Hexagonal Mg3HgO4 from first principles

This crystal was built from Mg3ZnO4 (P-6m2; itself made from MgO by substitution) by replacing Zn by Hg.

Structure relaxed by HSE06 in the program VASP. Relaxed separately: r2SCAN (VASP) and the machine-learned potential SevenNet-l3i5.

Computing times, on virtual CPUs of a shared AMD EPYC server
Method | k-points | One run
HSE06 (VASP) | 7×7×3 | not given
r2SCAN (VASP) | 8×8×3 | not given
rSCAN (GPAW) | 8×8×3 | 3 min on 2 CPUs
r2SCAN-L (VASP) | 8×8×3 | not given
CAM-B3LYP (VASP) | 5×5×2 | not given
SevenNet-l3i5 | n/a | under 1 s on 1 CPU
One run is the wall time to compute the 8-atom cell from scratch, at fixed geometry with those k-points, plus any analysis of its bands, orbitals and charges, which differs between methods. Semilocal runs correct the energies, forces and stresses of HSE06 (VASP) for a coarse k-mesh, and a single run's time leaves them out.

A machine-learned potential finds that this structure, once disturbed, distorts and gains at least 69 meV per atom. Spin-orbit coupling is left out of the properties listed below, though the crystal holds Hg.

data_Mg3HgO4
_symmetry_space_group_name_H-M 'P-6m2'
_symmetry_Int_Tables_number 187
_cell_length_a 3.631
_cell_length_b 3.631
_cell_length_c 9.075
_cell_angle_alpha 90
_cell_angle_beta 90
_cell_angle_gamma 120
loop_
_atom_site_label
_atom_site_fract_x
_atom_site_fract_y
_atom_site_fract_z
O1 0.6667 0.3333 0.2241
O2 0.3333 0.6667 0
O3 0.3333 0.6667 0.5
Mg1 0.6667 0.3333 0
Mg2 0.3333 0.6667 0.2274
Hg1 0.6667 0.3333 0.5

At 0 K, PBEsol in the program VASP finds it unstable, with imaginary vibration at the zone centre (down to 166i cm⁻¹), though local-orbital AM05 in the program SIESTA finds no imaginary vibration at the zone centre.

Band gap (eV): HSE06 gives 1.12, r2SCAN gives 0.25
Formation energy (eV/atom): HSE06 gives −1.987, r2SCAN gives −2.135, SevenNet-l3i5 gives −1.893
Volume per atom (Å³): HSE06 gives 12.95, r2SCAN gives 12.97, SevenNet-l3i5 gives 13.49
Bulk modulus (GPa): SevenNet-l3i5 gives 116

In HSE06 the gap is direct; the valence edge is mainly O p and Hg d; the conduction edge is mainly Hg s and O s. CAM-B3LYP typically makes a semiconductor's gap 2.5 eV too wide. The hybrid CAM-B3LYP in the program VASP disagrees on the band gap, giving 4.06 eV.